HfZr2Pt3Al3 (Amm2)

HfZr2Pt3Al3 was built from HfPtAl (P-62m) by replacing 66.7% of the Hf by Zr in an ordered pattern.

Method
Structure relaxed by r2SCAN in the program VASP. Relaxed separately: PBEsol (VASP) and the machine-learned potential PET-MAD-S 1.6.

Computing times, on virtual CPUs of a shared AMD EPYC server
Method | k-points | One run
r2SCAN (VASP) | 5×5×9 | not given
PBEsol (VASP) | 5×5×9 | not given
rMGGAC (VASP) | 5×5×9 | not given
HSE06 (our DFT code) | 5×5×9 | 80 s on 6 CPUs
PET-MAD-S 1.6 | n/a | under 1 s on 1 CPU
One run is the wall time to compute the 9-atom cell from scratch, at fixed geometry with those k-points, plus any analysis of its bands, orbitals and charges, which differs between methods.

Optical values are for the mean permittivity over polarisations, from direct transitions, broadened by 0.1 eV or more, and lack excitons, local fields and phonons. They have a k-mesh of their own (8×8×12), which can leave them a few per cent off. Free electrons have Gaussian fillings of 0.2 eV here, and an assumed damping of 0.1 eV. In tests on known metals, the reflectance of orange or red light was typically 5 points off, but up to 30 in coloured ones such as copper and gold.

Structure
The crystal is orthorhombic (Amm2). Its primitive cell in JSON:
{"lattice_angstrom": [[6.7531, 0.0259, 0.0], [-3.3541, 5.8613, 0.0], [0.0, 0.0, 3.9871]], "species": ["Al", "Al", "Al", "Zr", "Zr", "Hf", "Pt", "Pt", "Pt"], "fractional": [[0.7524, 0.0012, 0.5], [0.2457, 0.2457, 0.5], [0.0012, 0.7524, 0.5], [0.4164, 0.0008, 0.0], [0.0008, 0.4164, 0.0], [0.5857, 0.5857, 0.0], [0.9954, 0.9954, 0.0], [0.3371, 0.6653, 0.5], [0.6653, 0.3371, 0.5]]}

Stability
At 0 K, PET-MAD-S 1.6 finds it unstable, with imaginary vibration in a supercell of 18 atoms (down to 32i cm⁻¹).

Properties
Formation energy (eV/atom): r2SCAN gives −1.152, PBEsol gives −1.057, PET-MAD-S 1.6 gives −1.139
Volume per atom (Å³): r2SCAN gives 17.57, PBEsol gives 17.33, PET-MAD-S 1.6 gives 17.68
Reflectance at 589 nm (%): r2SCAN gives 53.4, PBEsol gives 54.7
Refractive index at 589 nm: r2SCAN gives 3.42, PBEsol gives 3.50

It has no band gap in r2SCAN, and the states at the Fermi level are mainly Zr d, Pt p and Pt d. It has none in HSE06 either.